Relaxed structures: CaGe3

The outermost plane of Ge on both faces of a (101) film of CaGe3 was replaced by Si, Ga or Sn. The film has 32 atoms in its cell. They relaxed, at the in-plane lattice that an earlier step gave it.

A (101) film of CaGe3, about 13 Å thick, relaxed in PBEsol:
32
Lattice="7.7331 -0.0006 0 -3.7358 6.6205 0 0 0 24.7374" pbc="T T F"
Ge 1.403 2.447 6.529
Ge -0.916 6.556 6.529
Ge 1.206 5.045 7.353
Ge 4.805 1.113 7.64
Ge 3.437 3.538 7.64
Ca 3.958 6.598 7.686
Ca -1.302 3.63 8.205
Ge 2.865 0.066 9.108
Ge 1.538 2.418 9.108
Ge 7.017 1.176 10.444
Ca 1.527 5.226 10.437
Ge 4.634 5.399 10.444
Ca 4.085 2.305 10.795
Ge -1 3.8 11.291
Ge 1.09 2.204 11.966
Ge -1.286 6.414 11.966
Ge 5.808 0.502 12.771
Ge 3.433 4.712 12.771
Ge 5.522 3.116 13.447
Ca 0.437 4.611 13.942
Ge -0.112 1.517 14.293
Ca 2.995 1.69 14.3
Ge -2.495 5.74 14.293
Ge 5.393 0.23 15.63
Ge 2.985 4.498 15.63
Ca 5.824 3.286 16.532
Ca 0.564 0.318 17.051
Ge 1.086 3.379 17.098
Ge -0.283 5.803 17.098
Ge 3.316 1.871 17.384
Ge 5.438 0.36 18.209
Ge 3.12 4.469 18.209

A (101) film of CaGe3, about 13 Å thick, relaxed in r2SCAN:
32
Lattice="7.7331 -0.0006 0 -3.7358 6.6205 0 0 0 24.7374" pbc="T T F"
Ge 1.384 2.483 6.392
Ge -0.895 6.521 6.392
Ge 1.249 5.069 7.189
Ge 4.818 1.112 7.421
Ge 3.442 3.549 7.421
Ca 3.992 6.617 7.645
Ca -1.278 3.643 8.136
Ge 2.936 0.107 8.959
Ge 1.609 2.458 8.959
Ge 7.034 1.211 10.448
Ca 1.528 5.227 10.371
Ge 4.673 5.395 10.448
Ca 4.069 2.296 10.769
Ge -0.998 3.801 11.291
Ge 1.083 2.17 11.998
Ge -1.319 6.425 11.998
Ge 5.841 0.491 12.74
Ge 3.44 4.746 12.74
Ge 5.52 3.115 13.446
Ca 0.453 4.62 13.968
Ge -0.151 1.521 14.289
Ge -2.512 5.705 14.289
Ca 2.994 1.689 14.366
Ge 5.322 0.189 15.778
Ge 2.913 4.458 15.778
Ca 5.8 3.273 16.601
Ca 0.53 0.299 17.093
Ge 1.08 3.367 17.317
Ge -0.295 5.804 17.317
Ge 3.273 1.847 17.548
Ge 5.417 0.395 18.345
Ge 3.138 4.433 18.345

A (101) film of CaGe3, about 13 Å thick, with Si for the outermost Ge, relaxed in PBEsol:
32
Lattice="7.7331 -0.0006 0 -3.7358 6.6205 0 0 0 24.6803" pbc="T T F"
Si 2.804 0.009 6.629
Si 1.457 2.396 6.629
Ge 1.17 5.025 7.233
Ge 4.797 1.107 7.586
Ge 3.428 3.533 7.586
Ca 3.959 6.598 7.635
Ca -1.303 3.629 8.14
Ge 2.864 0.066 9.117
Ge 1.537 2.418 9.117
Ge 7.023 1.182 10.405
Ca 1.536 5.231 10.371
Ge 4.643 5.401 10.405
Ca 4.091 2.309 10.78
Ge -0.996 3.802 11.255
Ge 1.087 2.198 11.954
Ge -1.293 6.414 11.954
Ge 5.815 0.502 12.726
Ge 3.436 4.718 12.726
Ge 5.518 3.114 13.425
Ca 0.431 4.607 13.9
Ge -0.121 1.515 14.276
Ca 2.986 1.685 14.31
Ge -2.501 5.734 14.276
Ge 5.394 0.23 15.563
Ge 2.985 4.498 15.563
Ca 5.825 3.287 16.54
Ca 0.563 0.318 17.045
Ge 1.095 3.383 17.094
Ge -0.274 5.809 17.094
Ge 3.352 1.891 17.447
Si 5.454 0.287 18.052
Si 3.065 4.521 18.052

A (101) film of CaGe3, about 13 Å thick, with Si for the outermost Ge, relaxed in r2SCAN:
32
Lattice="7.7331 -0.0006 0 -3.7358 6.6205 0 0 0 24.6803" pbc="T T F"
Si 1.418 2.444 6.499
Si -0.911 6.571 6.499
Ge 1.188 5.035 7.069
Ge 4.796 1.101 7.374
Ge 3.422 3.536 7.374
Ca 3.977 6.609 7.588
Ca -1.293 3.635 8.085
Ge 2.925 0.107 8.979
Ge 1.604 2.449 8.979
Ca 1.537 5.232 10.314
Ge 7.038 1.212 10.409
Ge 4.676 5.398 10.409
Ca 4.076 2.3 10.762
Ge -0.994 3.804 11.258
Ge 1.078 2.165 11.976
Ge -1.325 6.424 11.976
Ge 5.847 0.493 12.704
Ge 3.444 4.751 12.704
Ge 5.516 3.112 13.422
Ca 0.446 4.616 13.919
Ge -0.154 1.518 14.271
Ge -2.516 5.704 14.271
Ca 2.985 1.684 14.367
Ge 5.333 0.189 15.701
Ge 2.919 4.467 15.701
Ca 5.815 3.281 16.595
Ca 0.545 0.308 17.092
Ge 1.1 3.38 17.306
Ge -0.274 5.815 17.306
Ge 3.334 1.881 17.611
Si 5.433 0.345 18.181
Si 3.104 4.472 18.181

A (101) film of CaGe3, about 13 Å thick, with Ga for the outermost Ge, relaxed in PBEsol:
32
Lattice="7.7331 -0.0006 0 -3.7358 6.6205 0 0 0 24.6803" pbc="T T F"
Ga 1.475 2.466 6.428
Ga -0.863 6.608 6.428
Ge 1.235 5.061 7.344
Ca 3.987 6.614 7.606
Ge 4.858 1.116 7.804
Ge 3.466 3.582 7.804
Ca -1.275 3.645 8.22
Ge 2.815 0.075 9.104
Ge 1.519 2.371 9.104
Ca 1.539 5.233 10.395
Ge 7.025 1.135 10.476
Ge 4.603 5.427 10.476
Ca 4.102 2.314 10.778
Ge -0.994 3.804 11.286
Ge 1.163 2.285 11.852
Ge -1.178 6.435 11.852
Ge 5.7 0.481 12.828
Ge 3.359 4.631 12.828
Ge 5.516 3.112 13.394
Ca 0.421 4.602 13.902
Ge -0.081 1.489 14.204
Ge -2.503 5.781 14.204
Ca 2.983 1.683 14.286
Ge 5.443 0.221 15.576
Ge 3.003 4.545 15.576
Ca 5.797 3.271 16.46
Ge 1.056 3.335 16.876
Ge -0.336 5.8 16.876
Ca 0.536 0.302 17.075
Ge 3.287 1.855 17.337
Ga 5.385 0.308 18.252
Ga 3.048 4.45 18.252

A (101) film of CaGe3, about 13 Å thick, with Ga for the outermost Ge, relaxed in r2SCAN:
32
Lattice="7.7331 -0.0006 0 -3.7358 6.6205 0 0 0 24.6803" pbc="T T F"
Ga 1.37 2.45 6.337
Ga -0.931 6.526 6.337
Ge 1.192 5.037 7.275
Ge 4.785 1.087 7.619
Ge 3.404 3.535 7.619
Ca 3.946 6.591 7.559
Ca -1.328 3.615 8.173
Ge 2.809 0.087 9.015
Ge 1.526 2.359 9.015
Ca 1.539 5.233 10.375
Ge 7.03 1.127 10.482
Ge 4.6 5.435 10.482
Ca 4.092 2.309 10.736
Ge -1.004 3.798 11.292
Ge 1.144 2.28 11.804
Ge -1.193 6.421 11.804
Ge 5.715 0.495 12.876
Ge 3.378 4.636 12.876
Ge 5.526 3.118 13.388
Ca 0.43 4.607 13.944
Ge -0.077 1.481 14.198
Ge -2.508 5.789 14.198
Ca 2.983 1.683 14.306
Ge 5.45 0.209 15.665
Ge 2.996 4.557 15.665
Ca 5.85 3.301 16.507
Ca 0.576 0.325 17.121
Ge 1.118 3.381 17.061
Ge -0.263 5.829 17.061
Ge 3.33 1.879 17.405
Ga 5.453 0.39 18.343
Ga 3.153 4.466 18.343

A (101) film of CaGe3, about 13 Å thick, with Sn for the outermost Ge, relaxed in PBEsol:
32
Lattice="7.7331 -0.0006 0 -3.7358 6.6205 0 0 0 24.6803" pbc="T T F"
Sn 1.423 2.568 6.16
Sn -0.802 6.511 6.16
Ge 1.298 5.097 7.448
Ca 3.99 6.616 7.714
Ge 4.89 1.13 7.764
Ge 3.496 3.601 7.764
Ca -1.255 3.656 8.207
Ge 2.866 0.054 8.975
Ge 1.528 2.425 8.975
Ca 1.51 5.216 10.438
Ge 6.994 1.161 10.476
Ge 4.609 5.386 10.476
Ca 4.065 2.294 10.745
Ge -1.011 3.794 11.272
Ge 1.131 2.241 11.898
Ge -1.233 6.43 11.898
Ge 5.755 0.486 12.782
Ge 3.391 4.675 12.782
Ge 5.533 3.122 13.408
Ca 0.457 4.622 13.935
Ge -0.087 1.53 14.205
Ca 3.012 1.7 14.242
Ge -2.471 5.755 14.205
Ge 5.392 0.241 15.706
Ge 2.994 4.491 15.706
Ca 5.777 3.26 16.474
Ge 1.027 3.315 16.916
Ge -0.368 5.786 16.916
Ca 0.532 0.3 16.966
Ge 3.224 1.819 17.232
Sn 5.324 0.405 18.521
Sn 3.099 4.348 18.521

A (101) film of CaGe3, about 13 Å thick, with Sn for the outermost Ge, relaxed in r2SCAN:
32
Lattice="7.7331 -0.0006 0 -3.7358 6.6205 0 0 0 24.6803" pbc="T T F"
Sn 1.406 2.606 5.97
Sn -0.778 6.477 5.97
Ge 1.344 5.123 7.331
Ge 4.905 1.144 7.47
Ge 3.515 3.608 7.47
Ca 0.039 0.022 7.694
Ca -1.242 3.664 8.147
Ge 2.969 0.075 8.77
Ge 1.599 2.502 8.77
Ca 1.501 5.211 10.392
Ge 7.008 1.202 10.47
Ge 4.651 5.377 10.47
Ca 4.035 2.277 10.669
Ge -1.013 3.793 11.275
Ge 1.111 2.204 11.942
Ge -1.275 6.432 11.942
Ge 5.797 0.484 12.738
Ge 3.411 4.712 12.738
Ge 5.535 3.123 13.405
Ca 0.487 4.639 14.011
Ge -0.129 1.539 14.21
Ge -2.486 5.714 14.21
Ca 3.021 1.705 14.288
Ge 5.289 0.22 15.91
Ge 2.923 4.414 15.91
Ca 5.764 3.252 16.533
Ca 0.486 0.274 16.987
Ge 1.007 3.309 17.211
Ge -0.383 5.772 17.211
Ge 3.178 1.793 17.349
Sn 5.3 0.439 18.71
Sn 3.116 4.31 18.71
